Computed properties of SiGe2Sb3Te9 (Cm)

SiGe2Sb3Te9 was modelled from GeSbTe3 (R3m) by replacing 33.3% of the Ge by Si in an ordered pattern.

Method
VASP relaxed the cell in rev-vdW-DF2, with PBE PAW potentials (Si, Ge_d, Sb, Te), a 500 eV cutoff, Gaussian smearing of 0.1 eV.

Computing times, on virtual CPUs of a shared Intel Xeon server
Method | k-points | One run
rev-vdW-DF2 (VASP) | 8×8×5 | 3.6 min on 16 CPUs
r2SCAN+rVV10 (VASP) | 8×8×5 | 7.2 min on 16 CPUs
One run is the wall time to compute the 15-atom cell from scratch, at fixed geometry with those k-points, plus any analysis of its bands, orbitals and charges, which differs between methods.

The density of states is a broadened average over interpolated bands, and can be 20% or more from the value at the Fermi level itself.

Properties
Method | Formation energy (eV/atom) | Volume per atom (Å³) | Density of states within 0.4 eV of E_F (states/eV per atom)
rev-vdW-DF2 | −0.054 | 29.78 | 0.48

It has no band gap in rev-vdW-DF2, and the states at the Fermi level are mainly Te p.

Structure
The crystal is monoclinic (Cm). Its primitive cell in extended XYZ format, in Å:
15
Lattice="6.1782 3.5723 -0.0029 6.1782 -3.5723 0.0029 0 2.3876 -10.1233" pbc="T T T"
Si 6.178 3.572 -0.063
Ge 4.112 0.002 -0.071
Ge 8.245 0.002 -0.071
Sb 8.248 2.375 -3.992
Sb 6.178 -1.176 -4.012
Sb 4.108 2.375 -3.992
Te 10.401 1.258 -8.687
Te 1.955 1.258 -8.687
Te 6.178 1.079 -8.696
Te 10.35 1.171 -1.98
Te 2.007 1.171 -1.98
Te 6.178 1.238 -1.982
Te 6.178 3.544 -5.826
Te 4.096 0.016 -5.849
Te 8.26 0.016 -5.849